Relaxed structures: In6AlP7

In In6AlP7, every P atom was replaced by N, As or Sb. Each began in the structure of In6AlP7, and the atoms and the lattice relaxed within its symmetry.

In6AlN7 (R3m), relaxed in PBEsol:
{"group": "R3m", "cell": {"a": 3.463, "c": 59.697}, "sites": [["Al", "3a", 0, 0, 0.4279], ["In", "3a", 0, 0, 0.0018], ["In", "3a", 0, 0, 0.1397], ["In", "3a", 0, 0, 0.2863], ["In", "3a", 0, 0, 0.5708], ["In", "3a", 0, 0, 0.7172], ["In", "3a", 0, 0, 0.8553], ["N", "3a", 0, 0, 0.1031], ["N", "3a", 0, 0, 0.2503], ["N", "3a", 0, 0, 0.3966], ["N", "3a", 0, 0, 0.5348], ["N", "3a", 0, 0, 0.6812], ["N", "3a", 0, 0, 0.8193], ["N", "3a", 0, 0, 0.9657]]}

In6AlAs7 (R3m), held on the lattice of In6AlP7, relaxed in r2SCAN:
{"group": "R3m", "cell": {"a": 4.132, "c": 70.929}, "sites": [["Al", "3a", 0, 0, 0.5711], ["As", "3a", 0, 0, 0.0348], ["As", "3a", 0, 0, 0.1801], ["As", "3a", 0, 0, 0.3198], ["As", "3a", 0, 0, 0.465], ["As", "3a", 0, 0, 0.6047], ["As", "3a", 0, 0, 0.7499], ["As", "3a", 0, 0, 0.8955], ["In", "3a", 0, 0, 0.1441], ["In", "3a", 0, 0, 0.2839], ["In", "3a", 0, 0, 0.429], ["In", "3a", 0, 0, 0.714], ["In", "3a", 0, 0, 0.8593], ["In", "3a", 0, 0, 0.9989]]}

In6AlAs7 (R3m), held on the lattice of In6AlP7, relaxed in PBEsol:
{"group": "R3m", "cell": {"a": 4.115, "c": 70.579}, "sites": [["Al", "3a", 0, 0, 0.571], ["As", "3a", 0, 0, 0.0348], ["As", "3a", 0, 0, 0.1801], ["As", "3a", 0, 0, 0.3198], ["As", "3a", 0, 0, 0.465], ["As", "3a", 0, 0, 0.6047], ["As", "3a", 0, 0, 0.7499], ["As", "3a", 0, 0, 0.8956], ["In", "3a", 0, 0, 0.1441], ["In", "3a", 0, 0, 0.2838], ["In", "3a", 0, 0, 0.429], ["In", "3a", 0, 0, 0.7139], ["In", "3a", 0, 0, 0.8593], ["In", "3a", 0, 0, 0.9989]]}
